Crystal record: ScFeTe3 (Pm-3m)

This crystal was modelled from LaFeS3 (Pm-3m; itself made from LaFeO3 by substitution) by replacing S by Te, then replacing La by Sc.

We optimised the atoms and lattice with plane-wave PBE in GPAW, keeping the symmetry. For comparison we relaxed it with the machine-learned potential PET-OMat-S and LDA (VASP).

Computing times, on virtual CPUs of a shared server
Method | k-points | One run
PBE (GPAW) | 7×7×7 | 89 s on 2 CPUs
LDA (VASP) | 7×7×7 | not given
PET-OMat-S | n/a | under 1 s on 1 CPU
One run is the wall time to compute the 5-atom cell from scratch, at fixed geometry with those k-points, plus any analysis of its bands, orbitals and charges, which differs between methods.

A machine-learned potential finds that this structure, once disturbed, distorts and gains at least 525 meV per atom. The density of states is a broadened average over interpolated bands, and can be 20% or more from the value at the Fermi level itself. In a related crystal, the spin moment per atom still moved on a denser k-mesh. Bulk ScFeTe3 was computed with parallel spins. At its relaxed geometry under PBE, one antiparallel start ends about 75 meV per magnetic atom higher, and no other order was tried.

Property | Method and value
Formation energy (eV/atom) | PBE gives 0.128, PET-OMat-S gives 0.122
Spin moment per atom (μB) | PBE gives 0.48, LDA gives 0.27
Volume per atom (Å³) | PBE gives 26.80, PET-OMat-S gives 26.81
Density of states at E_F (states/eV per atom) | PBE gives 1.53, LDA gives 1.44

It has no band gap in PBE, and the states at the Fermi level are mainly Fe d and Sc d.

At 0 K, PET-OMat-S finds it unstable, with imaginary vibration at the zone centre (down to 167i cm⁻¹). In PBE it is unstable against its elements.

The crystal is cubic, Pm-3m (No. 221), with a = 5.117 Å. Its sites are Te 3c (0, 1/2, 1/2); Fe 1b (1/2, 1/2, 1/2); Sc 1a (0, 0, 0).